Computed properties of BaAu2Ga (R-3m)

BaAu2Ga was derived from BaCu2Ga (R-3m) by replacing Cu by Au.

Our DFT code relaxed the cell in r2SCAN, with our DFT code's soft PAW datasets, plane waves to 500 eV, Gaussian smearing of 0.1 eV. A copy was also relaxed with the hybrid HSE06 (our DFT code).

Computing times, on virtual CPUs of a shared AMD EPYC server
Method | k-points | One run
r2SCAN (our DFT code) | 10×10×10 | 59 s on 1 CPU
SCAN (VASP) | 10×10×10 | not given
MS-B86bl (VASP) | 10×10×10 | not given
HSE06 (our DFT code) | 8×8×8 | 42 s on 6 CPUs
One run is the wall time to compute the 4-atom cell from scratch, at fixed geometry with those k-points, plus any analysis of its bands, orbitals and charges, which differs between methods.

The plasma energy is the unscreened one, from the bands' slopes on the Fermi surface, which was sampled on a fine grid of its own, and not on the k-mesh. It is not the plasmon's energy, which is shifted by transitions between bands. Among metals that have been measured, Drude fits to optical data mostly come within 10% of such values for simple and noble metals. They are up to about 40% lower for transition metals and their compounds, and lower still for strongly correlated ones. The mean over directions is a root mean square, and can be far from the value in any one direction: here the values in the basal plane and along c differ by a factor of up to 3.2. Spin-orbit coupling can matter with Au: in tests on metals with 5d elements, it lowered the plasma energy by 5% typically and 17% at most. The resistivity is only the part that phonons cause in a perfect, ordered crystal, by the Boltzmann equation with harmonic phonons and no thermal expansion. In tests, half of 74 compounds measured 1.1 to 2 times r2SCAN's value, or 1.2 to 2.1 times PBEsol's, in part from their defects. A quarter measured more, carbides often several times as much, and a few about a third less than was computed. Spin-orbit coupling is left out, and can matter with Au: in tests with Ta, W, Re, Ir and Pt, leaving it out put the resistivity 4 to 36% low. The mean over directions is the inverse of the mean conductivity, and is near a polycrystal's value. HSE06 tends to make a metal's bands too wide and its moments too large, so a GGA is often nearer to measurement.

Trigonal, R-3m (No. 166, hexagonal axes), with a = 4.544 Å, c = 17.235 Å
Au 6c (0, 0, 0.2019)
Ga 3b (0, 0, 1/2)
Ba 3a (0, 0, 0)

Property | Method and value
Formation energy (eV/atom) | r2SCAN gives −0.609, HSE06 gives −0.559
Volume per atom (Å³) | r2SCAN gives 25.68, HSE06 gives 26.11
Resistivity from phonons at 300 K (mean over directions), in μΩ cm | r2SCAN gives 25.8
Drude plasma energy (mean over directions), in eV | r2SCAN gives 5.61

It has no band gap in r2SCAN. It has none in HSE06 either.

At 0 K, r2SCAN finds no imaginary vibration in a supercell of 256 atoms.